Relaxed structures: MoAl2

In MoAl2, every Al atom was replaced by Si or Cu. Each began in the structure of MoAl2, and the atoms and the lattice relaxed within its symmetry.

MoAl2 (P4/mmm), relaxed in r2SCAN:
{"group": "P4/mmm", "cell": {"a": 4.551, "c": 2.746}, "sites": [["Al", "2f", 0, 0.5, 0], ["Mo", "1b", 0, 0, 0.5]]}

MoAl2 (P4/mmm), relaxed in r2SCAN+SOC:
{"group": "P4/mmm", "cell": {"a": 4.551, "c": 2.746}, "sites": [["Al", "2f", 0, 0.5, 0], ["Mo", "1b", 0, 0, 0.5]]}

MoSi2 (P4/mmm), unstable to distortion according to a learned potential, relaxed in r2SCAN:
{"group": "P4/mmm", "cell": {"a": 4.045, "c": 2.995}, "sites": [["Mo", "1b", 0, 0, 0.5], ["Si", "2f", 0, 0.5, 0]]}

MoSi2 (P4/mmm), unstable to distortion according to a learned potential, relaxed in PBEsol:
{"group": "P4/mmm", "cell": {"a": 4.049, "c": 2.967}, "sites": [["Mo", "1b", 0, 0, 0.5], ["Si", "2f", 0, 0.5, 0]]}

MoSi2 (P4/mmm), unstable to distortion according to a learned potential, relaxed in r2SCAN+SOC:
{"group": "P4/mmm", "cell": {"a": 4.047, "c": 2.994}, "sites": [["Mo", "1b", 0, 0, 0.5], ["Si", "2f", 0, 0.5, 0]]}

MoCu2 (P4/mmm), unstable to distortion according to a learned potential, relaxed in r2SCAN:
{"group": "P4/mmm", "cell": {"a": 4.543, "c": 2.479}, "sites": [["Cu", "2f", 0, 0.5, 0], ["Mo", "1b", 0, 0, 0.5]]}

MoCu2 (P4/mmm), unstable to distortion according to a learned potential, relaxed in PBEsol:
{"group": "P4/mmm", "cell": {"a": 4.506, "c": 2.473}, "sites": [["Cu", "2f", 0, 0.5, 0], ["Mo", "1b", 0, 0, 0.5]]}

MoCu2 (P4/mmm), unstable to distortion according to a learned potential, relaxed in r2SCAN+SOC:
{"group": "P4/mmm", "cell": {"a": 4.543, "c": 2.479}, "sites": [["Cu", "2f", 0, 0.5, 0], ["Mo", "1b", 0, 0, 0.5]]}

MoSi2 (P4/mmm), held on the lattice of MoAl2, relaxed in r2SCAN:
{"group": "P4/mmm", "cell": {"a": 4.551, "c": 2.746}, "sites": [["Mo", "1b", 0, 0, 0.5], ["Si", "2f", 0, 0.5, 0]]}

MoSi2 (P4/mmm), held on the lattice of MoAl2, relaxed in PBEsol:
{"group": "P4/mmm", "cell": {"a": 4.523, "c": 2.742}, "sites": [["Mo", "1b", 0, 0, 0.5], ["Si", "2f", 0, 0.5, 0]]}

MoSi2 (P4/mmm), held on the lattice of MoAl2, relaxed in r2SCAN+SOC:
{"group": "P4/mmm", "cell": {"a": 4.552, "c": 2.746}, "sites": [["Mo", "1b", 0, 0, 0.5], ["Si", "2f", 0, 0.5, 0]]}
